Monoclinic CuZnAlSe3 from first principles

CuZnAlSe3 was derived from CuZnGaSe3 (Cm) by replacing Ga by Al.

r2SCAN: meta-GGA DFT (our DFT code), gave the structure
HSE06: hybrid DFT (our DFT code), relaxed for itself
PBEsol: plane-wave DFT (our DFT code), relaxed for itself
PET-OMat-S+D3(BJ): machine-learned potential, relaxed for itself

Computing times, on virtual CPUs of a shared AMD EPYC server
Method | k-points | One run
r2SCAN (our DFT code) | 6×5×6 | 64 s on 1 CPU
PBEsol (our DFT code) | 6×5×6 | 31 s on 1 CPU
MS2 (GPAW) | 6×5×6 | not given
TASK (VASP) | 6×5×6 | not given
HSE06 (our DFT code) | 4×3×4 | 75 s on 1 CPU
HISS (our DFT code) | 4×3×4 | 89 s on 1 CPU
PET-OMat-S+D3(BJ) | n/a | under 1 s on 1 CPU
One run is the wall time to compute the 6-atom cell from scratch, at fixed geometry with those k-points, plus any analysis of its bands, orbitals and charges, which differs between methods. Semilocal runs correct the energies, forces and stresses of HSE06 (our DFT code) and HISS (our DFT code) for a coarse k-mesh, and a single run's time leaves them out.

The HSE06 k-mesh is coarse, which can put its gap about 0.05 eV off.

The crystal is monoclinic (Cm). Its primitive cell in POSCAR format:
CuZnAlSe3
1.0
0 3.9625 0
-2.4051 0 5.082
6.5643 -1.9813 -0.0068
Cu Zn Al Se
1 1 1 3
Direct
0.9993 0.0014 0.9986
0.6633 0.6593 0.3267
0.336 0.3181 0.672
0.8352 0.5741 0.6705
0.4987 0.2399 0.9973
0.1664 0.9185 0.3329

Al has 4 Se at 2.36 to 2.45 Å; Zn has 4 Se at 2.42 to 2.50 Å; Cu has 4 Se at 2.39 to 2.44 Å.

Property | r2SCAN | HSE06 | PBEsol | PET-OMat-S+D3(BJ)
Band gap (eV) | 1.03 | 1.74 | 0.56 | n/a
Formation energy (eV/atom) | −0.772 | −0.818 | −0.611 | −0.586
Volume per atom (Å³) | 22.02 | 22.38 | 21.67 | 21.79
Bulk modulus (GPa) | n/a | n/a | 70 | 68
Harmonic-mean electron mass (m_e) | 0.140 | 0.153 | 0.095 | n/a
Shear modulus (GPa) | n/a | n/a | 29 | 27

In r2SCAN the gap is nearly direct; the valence edge is mainly Se p and Cu d; the conduction edge is mainly Se s, Al s and Zn s. The hybrid HISS in our DFT code disagrees on the band gap, giving 2.32 eV.

At 0 K, r2SCAN finds no imaginary vibration at the zone centre.